Relaxed structures: Ba4LaO5

Films of Ba4LaO5 with (100) faces were cut to different thicknesses. Each has the bulk's composition, and bare surfaces. Indices refer to the conventional cell of the ordered crystal (I4). The in-plane lattice was held at the bulk's, and all atoms relaxed.

The (100) surface of Ba4LaO5 (I4), 4.3 Å film, relaxed in r2SCAN:
10
Lattice="5.4596 0 0 0 8.6208 0 0 0 16.8983" pbc="T T F"
Ba 0.144 8.377 6.482
O 2.575 8.405 6.775
Ba 2.829 1.832 8.22
O 0.058 1.9 8.394
La 0.113 4.31 8.449
O 2.186 4.31 8.449
O 0.058 6.721 8.504
Ba 2.829 6.789 8.678
O 2.575 0.216 10.123
Ba 0.144 0.243 10.416

The (100) surface of Ba4LaO5 (I4), 4.3 Å film, relaxed in PBEsol:
10
Lattice="5.3995 0 0 0 8.5352 0 0 0 16.8983" pbc="T T F"
Ba 0.144 8.256 6.51
O 2.543 8.285 6.808
Ba 2.8 1.817 8.183
O 0.066 1.878 8.381
La 0.096 4.268 8.449
O 2.16 4.268 8.449
O 0.066 6.658 8.517
Ba 2.8 6.718 8.715
O 2.543 0.25 10.091
Ba 0.144 0.279 10.388

The (100) surface of Ba4LaO5 (I4), 8.5 Å film, relaxed in r2SCAN:
20
Lattice="5.4596 0 0 0 8.6208 0 0 0 21.1659" pbc="T T F"
Ba 0.104 8.281 6.42
Ba 2.82 2.416 6.863
O 2.565 8.609 6.953
O 5.37 2.188 7.638
La 0.144 4.403 8.472
O 0.023 6.912 8.625
O 2.449 4.334 8.668
Ba 2.778 7.07 8.867
Ba 0.03 0.897 10.022
O 2.687 0.653 10.581
O 5.417 3.657 10.585
Ba 2.76 3.413 11.144
Ba 0.048 5.861 12.299
O 2.753 6.02 12.541
O 5.179 8.597 12.498
La 2.874 8.528 12.694
O 2.64 2.122 13.528
O 5.295 4.322 14.213
Ba 0.09 1.894 14.303
Ba 2.833 4.651 14.746

The (100) surface of Ba4LaO5 (I4), 8.5 Å film, relaxed in PBEsol:
20
Lattice="5.3995 0 0 0 8.5352 0 0 0 21.1659" pbc="T T F"
Ba 0.102 8.215 6.454
Ba 2.793 2.397 6.904
O 2.532 8.526 6.978
O 5.306 2.168 7.657
La 0.137 4.371 8.489
O 0.028 6.852 8.612
O 2.426 4.298 8.68
Ba 2.747 7.009 8.877
Ba 0.026 0.893 10.034
O 2.666 0.652 10.58
O 5.366 3.616 10.586
Ba 2.725 3.375 11.132
Ba 0.047 5.794 12.288
O 5.126 8.505 12.486
O 2.728 5.95 12.554
La 2.836 8.432 12.677
O 2.606 2.099 13.508
O 5.231 4.277 14.188
Ba 0.093 1.87 14.262
Ba 2.801 4.587 14.712

The (100) surface of Ba4LaO5 (I4), 12.8 Å film, relaxed in r2SCAN:
30
Lattice="5.4596 0 0 0 8.6208 0 0 0 25.4335" pbc="T T F"
Ba 0.099 8.119 6.496
Ba 2.794 2.291 6.868
O 2.442 8.501 7.013
O 5.346 2.092 7.656
La 0.131 4.307 8.431
O 2.395 4.271 8.568
O 0.012 6.766 8.987
Ba 2.761 7.011 9.035
Ba 0.047 0.892 9.999
O 2.795 0.806 10.506
O 5.451 3.602 10.66
Ba 2.755 3.431 11.011
Ba 0.018 6.117 11.772
O 2.737 6.255 11.915
O 0.048 0 12.717
La 2.754 0 12.717
O 2.737 2.366 13.518
Ba 0.018 2.504 13.661
Ba 2.755 5.19 14.423
O 5.451 5.019 14.774
O 2.795 7.815 14.927
Ba 0.047 7.729 15.434
Ba 2.761 1.61 16.398
O 0.012 1.855 16.447
O 2.395 4.35 16.866
La 0.131 4.314 17.002
O 5.346 6.529 17.777
O 2.442 0.12 18.421
Ba 2.794 6.33 18.566
Ba 0.099 0.502 18.938

The (100) surface of Ba4LaO5 (I4), 12.8 Å film, relaxed in PBEsol:
30
Lattice="5.3995 0 0 0 8.5352 0 0 0 25.4335" pbc="T T F"
Ba 0.081 8.006 6.625
Ba 2.755 2.2 6.987
O 2.439 8.35 7.075
O 5.311 2.028 7.684
La 0.116 4.243 8.495
O 2.369 4.211 8.597
O 0.012 6.668 8.965
Ba 2.726 6.913 9.125
Ba 0.04 0.87 10.059
O 2.769 0.795 10.51
O 5.396 3.532 10.684
Ba 2.719 3.396 11.042
Ba 0.015 6.039 11.809
O 2.706 6.194 11.912
O 0.062 0 12.717
La 2.711 0 12.717
O 2.706 2.341 13.521
Ba 0.015 2.496 13.625
Ba 2.719 5.14 14.391
O 5.396 5.004 14.749
O 2.769 7.74 14.923
Ba 0.04 7.665 15.374
Ba 2.726 1.622 16.308
O 0.012 1.867 16.469
O 2.369 4.324 16.836
La 0.116 4.292 16.938
O 5.311 6.508 17.749
O 2.439 0.186 18.359
Ba 2.755 6.335 18.446
Ba 0.081 0.53 18.809

The (100) surface of Ba4LaO5 (I4), 17.1 Å film, relaxed in r2SCAN:
40
Lattice="5.4596 0 0 0 8.6208 0 0 0 29.701" pbc="T T F"
Ba 0.09 8.105 6.51
Ba 2.787 2.273 6.852
O 2.466 8.488 7.024
O 5.34 2.089 7.637
La 0.122 4.304 8.422
O 2.399 4.264 8.551
O 0 6.768 8.855
Ba 2.752 6.991 9.046
Ba 0.031 0.864 9.999
O 2.737 0.788 10.537
O 5.445 3.578 10.628
Ba 2.747 3.42 10.992
Ba 0.024 6.067 11.845
O 2.754 6.27 11.916
O 5.35 8.617 12.643
La 2.806 8.594 12.707
O 2.747 2.339 13.527
Ba 0.018 2.577 13.573
Ba 2.755 5.168 14.417
O 0.03 5.135 14.551
O 2.76 7.796 15.15
Ba 0.025 7.763 15.284
Ba 2.748 1.734 16.128
O 0.017 1.971 16.174
La 0.077 4.337 16.994
O 2.62 4.314 17.058
O 0.024 6.661 17.785
Ba 2.753 6.864 17.856
Ba 0.017 0.89 18.709
O 2.715 0.732 19.073
O 0.007 3.523 19.164
Ba 2.761 3.446 19.703
Ba 0.022 5.94 20.655
O 2.73 6.163 20.847
O 5.128 0.046 21.15
La 2.852 0.007 21.279
O 2.61 2.222 22.064
O 5.196 4.443 22.677
Ba 0.058 2.037 22.849
Ba 2.82 4.827 23.191

The (100) surface of Ba4LaO5 (I4), 17.1 Å film, relaxed in PBEsol:
40
Lattice="5.3995 0 0 0 8.5352 0 0 0 29.701" pbc="T T F"
Ba 0.08 8.02 6.627
Ba 2.755 2.206 6.97
O 2.457 8.359 7.097
O 5.298 2.037 7.683
La 0.113 4.25 8.494
O 2.377 4.211 8.601
O 0 6.682 8.87
Ba 2.719 6.908 9.14
Ba 0.027 0.847 10.077
O 2.711 0.776 10.565
O 5.39 3.519 10.66
Ba 2.714 3.38 11.043
Ba 0.018 5.99 11.904
O 2.72 6.204 11.934
La 2.766 8.503 12.738
O 5.297 8.524 12.66
O 2.714 2.312 13.534
Ba 0.014 2.548 13.593
Ba 2.721 5.116 14.423
O 0.028 5.087 14.546
O 2.728 7.716 15.155
Ba 0.022 7.687 15.278
Ba 2.714 1.72 16.108
O 0.014 1.956 16.167
La 0.066 4.3 16.964
O 2.597 4.279 17.041
O 0.021 6.599 17.767
Ba 2.718 6.813 17.797
Ba 0.014 0.887 18.658
O 2.69 0.749 19.041
O 0.012 3.492 19.136
Ba 2.726 3.42 19.624
Ba 0.019 5.895 20.561
O 2.699 6.121 20.831
O 5.077 0.056 21.1
La 2.813 0.017 21.207
O 2.598 2.23 22.018
O 5.157 4.443 22.604
Ba 0.056 2.061 22.731
Ba 2.78 4.783 23.074
